Tetragonal LaRhNP from first principles

The starting structure is a calculated one from the Alexandria database (agm005209910).

r2SCAN: meta-GGA DFT (VASP), gave the structure
HSE06: hybrid DFT (VASP), at the r2SCAN geometry
PET-MAD-S 1.6: machine-learned potential, relaxed for itself

Computing times, on virtual CPUs of a shared Intel Xeon server
Method | k-points | One run
r2SCAN (VASP) | 9×9×4 | not given
r2SCAN (GPAW) | 9×9×4 | 7.3 min on 8 CPUs
mBEEF (VASP) | 9×9×4 | not given
HSE06 (VASP) | 8×8×4 | not given
PET-MAD-S 1.6 | n/a | under 1 s on 1 CPU
PBEsol+DMFT (w2dynamics) | 10×10×4 | not given
One run is the wall time to compute the 8-atom cell from scratch, at fixed geometry with those k-points, plus any analysis of its bands, orbitals and charges, which differs between methods. HSE06 (VASP) takes its exact exchange from every second k-point along each axis. DMFT's k-points and times are for primitive cells, which can have fewer atoms, and one run covers its bands and all the iterations of its loop.

The formation energy's elemental references include orthorhombic P. HSE06 tends to make a metal's bands too wide and its moments too large, so a GGA is often nearer to measurement. The density of states is a broadened average over interpolated bands, and can be 20% or more from the value at the Fermi level itself.

Formation energy (eV/atom): r2SCAN gives −1.420, PET-MAD-S 1.6 gives −1.381
Volume per atom (Å³): r2SCAN gives 15.78, PET-MAD-S 1.6 gives 15.76
Bulk modulus (GPa): PET-MAD-S 1.6 gives 146
Density of states at E_F (states/eV per atom): r2SCAN gives 0.41, HSE06 gives 0.24

It has no band gap in r2SCAN. It has none in HSE06 either. Dynamical mean-field theory (PBEsol+DMFT in w2dynamics; U = 4.5 eV and J = 0.67 eV on Rh d; a static U of 6 eV on N p and 2 eV on P p; no 4f states) describes the paramagnet at 600 K. Such results depend on U and J, and some true Mott insulators stay metals. The paramagnet is a Fermi liquid. It has a mass enhancement of 1.1 and no large unscreened d moment.

At 0 K, PET-MAD-S 1.6 finds no imaginary vibration in a supercell of 32 atoms.

{"space_group": "P4/nmm (No. 129, origin choice 1)", "abc_angstrom": [3.919, 3.919, 8.216], "angles": [90, 90, 90], "sites": [["N", "2c", 0, 0.5, 0.3634], ["P", "2c", 0, 0.5, 0.1587], ["Rh", "2a", 0, 0, 0], ["La", "2c", 0.5, 0, 0.3365]]}